Crystal record: Pr3CrB5C2 (Cmcm)

The starting structure is that of Er3ReB7 (Cmcm), with Er replaced by Pr, Re replaced by Cr, and the B on one of its sites replaced by C.

Method
VASP relaxed the atoms and the lattice in PBE, with PBE PAW potentials (B, C, Cr_pv, Pr_3), a 520 eV cutoff, Gaussian smearing of 0.1 eV and 8×8×3 k-points along the computed cell's own vectors. The spins are collinear and spin–orbit coupling is left out, so no moment has an orbital part. An atom's moment is the part within a sphere round it, so the atoms' moments needn't add up to the cell's. In a test, such moments on V to Ni lay typically 0.2 to 0.4 μB from measured ordered moments. In a test, a search of spin orders like the one below ended with antiparallel spins for three in four known antiferromagnets, and with parallel ones for seven in eight ferromagnets.

Computing times, on virtual CPUs of a shared server
Method | k-points | Work | Runs | Total CPU time
PBE (VASP) | 8×8×3 | 1 cell of 22 atoms, relaxed | 6 | 4.9 h
A total includes any relaxation, mostly from another method's geometry, and further runs for band edges, spin states, other properties or references, whose cells and meshes can differ.

The 4f electrons of Pr are frozen in the core, as in Pr³⁺, so no computed moment includes theirs. By Hund's rules the free ion has 3.2 μB, from spin and orbit together, and a crystal's field can lower that. The PBE formation energy is against the pure elements, each relaxed by the same method, and has no fitted corrections. In a test on known compounds, such values lay typically 0.05 eV per atom from measured enthalpies, and over 0.18 in one case of ten. It doesn't show whether the crystal is stable against other compounds.

Results
Property | Method and value
Net spin moment of the 22-atom cell, without the 4f electrons of Pr | PBE gives 0.00 μB
Formation energy | PBE gives −0.213 eV/atom
Volume | PBE gives 13.10 Å³ per atom

In PBE the state given has antiparallel spins that cancel, and no gap or one of under 0.1 eV. Its spins started with sizes of 3 μB on Cr. The crystal was first relaxed from a start with parallel spins, and one other pattern of signs was then tried at that geometry. That lay 24 meV per atom of Cr below the first state, so it was relaxed in its turn and is the one given. The first had parallel spins, with a net moment of 1.10 μB for this cell. An order that wasn't tried may lie lower. The relaxation kept the symmetry of the atoms and their starting spins. Any distortions of under 0.02 Å were then averaged out.

Structure
The crystal is orthorhombic (Cmcm). Its 22-atom cell in JSON:
{"lattice_angstrom": [[-3.4409, 0.0, 0.0], [-1.7205, 8.0207, 0.0], [0.0, 0.0, -10.4444]], "species": ["B", "B", "B", "B", "B", "B", "B", "B", "B", "B", "C", "C", "C", "C", "Cr", "Cr", "Pr", "Pr", "Pr", "Pr", "Pr", "Pr"], "fractional": [[0.7269, 0.5463, 0.0277], [0.2731, 0.4537, 0.9723], [0.7269, 0.5463, 0.4723], [0.2731, 0.4537, 0.5277], [0.5488, 0.9025, 0.3786], [0.4512, 0.0975, 0.6214], [0.5488, 0.9025, 0.1214], [0.4512, 0.0975, 0.8786], [0.4856, 0.0289, 0.25], [0.5144, 0.9711, 0.75], [0.6438, 0.7124, 0.3897], [0.3562, 0.2876, 0.6103], [0.6438, 0.7124, 0.1103], [0.3562, 0.2876, 0.8897], [0.0743, 0.8514, 0.25], [0.9257, 0.1486, 0.75], [0.9052, 0.1897, 0.068], [0.0948, 0.8103, 0.932], [0.9052, 0.1897, 0.432], [0.0948, 0.8103, 0.568], [0.2435, 0.513, 0.25], [0.7565, 0.487, 0.75]]}

Spin moments in μB, without the 4f electrons of Pr, in the same order of atoms:
PBE: 0.01 −0.01 0.01 −0.01 −0.02 0.02 −0.02 0.02 −0.02 0.02 −0.01 0.01 −0.01 0.01 1.12 −1.12 0.00 0.00 0.00 0.00 −0.06 0.06